Computed properties of Ti2Zn2C (R-3m)

Ti2Zn2C was derived from Ti2Au2C (R-3m) by replacing Au by Zn.

Method
r2SCAN: meta-GGA DFT (our DFT code), gave the structure
PBEsol: plane-wave DFT (our DFT code), relaxed for itself

Computing times, on virtual CPUs of a shared AMD EPYC server
Method | k-points | One run
r2SCAN (our DFT code) | 14×14×14 | 1.7 min on 1 CPU
PBEsol (our DFT code) | 14×14×14 | 53 s on 1 CPU
LAK (VASP) | 14×14×14 | not given
HSE06 (our DFT code) | 11×11×11 | 36 s on 8 CPUs
HSE12s+SOC (our DFT code) | 11×11×11 | 2.1 min on 16 CPUs
PBEsol+DMFT (w2dynamics) | 14×14×14 | not given
One run is the wall time to compute the 5-atom cell from scratch, at fixed geometry with those k-points, plus any analysis of its bands, orbitals and charges, which differs between methods. DMFT's k-points and times are for primitive cells, which can have fewer atoms, and one run covers its bands and all the iterations of its loop.

The formation energy's elemental references include diamond-cubic C. The plasma energy is the unscreened one, from the bands' slopes on the Fermi surface, which was sampled on a fine grid of its own, and not on the k-mesh. It is not the plasmon's energy, which is shifted by transitions between bands. Among metals that have been measured, Drude fits to optical data mostly come within 10% of such values for simple and noble metals. They are up to about 40% lower for transition metals and their compounds, and lower still for strongly correlated ones. The mean over directions is a root mean square. The product ρλ of resistivity and mean free path follows from the Fermi surface alone, which was sampled on a fine grid of its own, and not on the k-mesh. It assumes one mean free path λ for all electrons, and gives neither ρ nor λ by itself. The smaller it is, the less resistivity a thin film's or wire's surfaces add. As a guide to real films it is rough: among metals that have been measured, fits to resistivity against thickness match it for some, and are larger for most, at times tenfold. The mean over directions is a harmonic one, and can be far from the value in any one direction: here the values in the basal plane and along c differ by a factor of up to 1.9.

Structure
The crystal is trigonal (R-3m). Its primitive cell in POSCAR format:
Ti2Zn2C
1.0
3.0178 0 0
-1.5089 -2.6135 0
0 1.7423 -8.8628
C Ti Zn
1 2 2
Direct
0 0 0
0.6233 0.2466 0.8699
0.3767 0.7534 0.1301
0.8722 0.7444 0.6166
0.1278 0.2556 0.3834

Properties
Formation energy (eV/atom): r2SCAN gives −0.492, PBEsol gives −0.463
Volume per atom (Å³): r2SCAN gives 13.98, PBEsol gives 13.68
Drude plasma energy (mean over directions), in eV: r2SCAN gives 3.28, PBEsol gives 3.22
Resistivity times mean free path, ρλ (mean over directions), in 10⁻¹⁶ Ω m²: r2SCAN gives 18.9, PBEsol gives 19.0

It has no band gap in r2SCAN, and the states at the Fermi level are mainly Ti d. It has none in HSE06 or HSE12s+SOC either. Dynamical mean-field theory (PBEsol+DMFT in w2dynamics; U = 3.7 eV and J = 0.57 eV on Ti d) describes the paramagnet at 600 K. Such results depend on U and J. The paramagnet is a Fermi liquid. It has a mass enhancement of 1.1 and no large unscreened d moment.

Stability
At 0 K, PBEsol finds an imaginary vibration in a supercell of 625 atoms, which may only come from too few k-points.